Relaxed structures: NbWMo2Se8

One point defect at a time was put into NbWMo2Se8: Se vacancy (site 1 of 4); Se vacancy (site 2 of 4); Se vacancy (site 4 of 4). The perfect cell has 24 atoms. Its lattice was held, and the atoms relaxed.

NbWMo2Se8 (Imm2), relaxed in r2SCAN+rVV10:
{"group": "Imm2", "cell": {"a": 3.347, "b": 25.955, "c": 5.796}, "sites": [["Mo", "4d", 0, 0.25, 0.3334], ["Nb", "2b", 0, 0.5, 0.6767], ["Se", "4d", 0, 0.0659, 0.3367], ["Se", "4d", 0, 0.1867, 0.6668], ["Se", "4d", 0, 0.3133, 0.6668], ["Se", "4d", 0, 0.437, 0.3297], ["W", "2a", 0, 0, 0.6568]]}

NbWMo2Se8 (Imm2), relaxed in rVV10:
{"group": "Imm2", "cell": {"a": 3.395, "b": 26.073, "c": 5.88}, "sites": [["Mo", "4d", 0, 0.25, 0.3334], ["Nb", "2b", 0, 0.5, 0.676], ["Se", "4d", 0, 0.0667, 0.3363], ["Se", "4d", 0, 0.1858, 0.6668], ["Se", "4d", 0, 0.3141, 0.6667], ["Se", "4d", 0, 0.4361, 0.33], ["W", "2a", 0, 0, 0.6575]]}

A neutral Se vacancy (site 1 of 4) in NbWMo2Se8 (Imm2), 24-atom cell, relaxed in r2SCAN+rVV10:
23
Lattice="-3.3471 0 -5.7956 -3.3471 0 5.7956 1.6735 12.9776 2.8978" pbc="T T T"
Se -3.347 1.619 -1.924
Mo -3.347 6.503 -1.933
Se -1.675 4.862 -0.965
Se -1.673 8.146 -0.969
W -1.674 12.965 -0.965
Se -1.674 11.302 0.944
Se -4.99 1.601 0.964
Se -1.705 1.601 0.964
Mo -5.021 6.5 0.965
Mo -1.673 6.507 0.965
Nb -3.489 12.935 1.823
Nb 0.141 12.935 1.823
Se -3.345 4.861 1.928
Se -0.002 4.858 1.93
Se -3.351 8.145 1.931
Se 0.004 8.146 1.93
Se -3.347 1.815 3.845
Mo -3.347 6.501 3.863
Se -3.312 11.334 3.924
Se -0.036 11.334 3.924
Se -1.671 4.859 4.829
Se -1.674 8.143 4.83
W -1.674 12.971 4.994

A neutral Se vacancy (site 1 of 4) in NbWMo2Se8 (Imm2), 24-atom cell, relaxed in rVV10:
23
Lattice="-3.3954 0 -5.8798 -3.3954 0 5.8798 1.6977 13.0366 2.9399" pbc="T T T"
Mo -3.395 6.53 -1.962
Se -3.396 1.645 -1.948
Se -1.7 4.86 -0.979
Se -1.697 8.203 -0.984
W -1.698 13.025 -0.978
Se -5.064 1.629 0.977
Se -1.728 1.628 0.976
Mo -5.093 6.526 0.979
Mo -1.697 6.534 0.979
Se -1.698 11.333 0.963
Nb -3.545 12.995 1.848
Nb 0.149 12.994 1.848
Se -3.393 4.859 1.955
Se -0.002 4.854 1.958
Se -3.4 8.203 1.958
Se 0.005 8.204 1.958
Se -3.396 1.856 3.902
Mo -3.395 6.528 3.918
Se -3.361 11.362 3.977
Se -0.035 11.362 3.977
Se -1.695 4.857 4.899
Se -1.698 8.201 4.901
W -1.698 13.028 5.073

A neutral Se vacancy (site 4 of 4) in NbWMo2Se8 (Imm2), 24-atom cell, relaxed in r2SCAN+rVV10:
23
Lattice="-3.3471 0 -5.7956 -3.3471 0 5.7956 1.6735 12.9776 2.8978" pbc="T T T"
Se -3.383 1.621 -1.969
Mo -3.346 6.496 -1.932
Se -1.675 4.85 -0.964
Se -1.671 8.137 -0.97
W -1.503 12.963 -1.032
Se -1.654 11.306 0.898
Se -1.674 1.599 1.042
Se -5.021 1.804 0.978
Mo -5.02 6.497 0.965
Mo -1.673 6.499 0.965
Se -3.345 4.855 1.93
Se -0.002 4.857 1.931
Se -3.347 8.138 1.936
Se 0.001 8.14 1.932
Nb 0 12.968 1.932
Nb -3.347 12.927 2.124
Se -3.312 1.621 3.826
Mo -3.347 6.49 3.863
Se 0 11.344 3.913
Se -1.672 4.853 4.828
Se -1.676 8.136 4.826
W -1.845 12.963 4.763
Se -1.694 11.307 6.694

A neutral Se vacancy (site 4 of 4) in NbWMo2Se8 (Imm2), 24-atom cell, relaxed in rVV10:
23
Lattice="-3.3954 0 -5.8798 -3.3954 0 5.8798 1.6977 13.0366 2.9399" pbc="T T T"
Se -3.429 1.647 -1.995
Mo -3.394 6.523 -1.96
Se -1.699 4.846 -0.978
Se -1.694 8.195 -0.985
W -1.516 13.021 -1.05
Se -1.682 11.334 0.915
Se -5.094 1.848 0.991
Mo -5.093 6.524 0.979
Mo -1.697 6.526 0.978
Se -1.698 1.624 1.051
Se -3.392 4.853 1.958
Se -0.002 4.855 1.96
Se -3.396 8.197 1.965
Se 0.001 8.198 1.961
Nb 0 13.026 1.959
Nb -3.396 12.99 2.157
Se -3.362 1.647 3.885
Mo -3.396 6.517 3.919
Se 0 11.371 3.97
W -1.88 13.021 4.83
Se -1.696 4.851 4.898
Se -1.701 8.194 4.896
Se -1.714 11.335 6.795
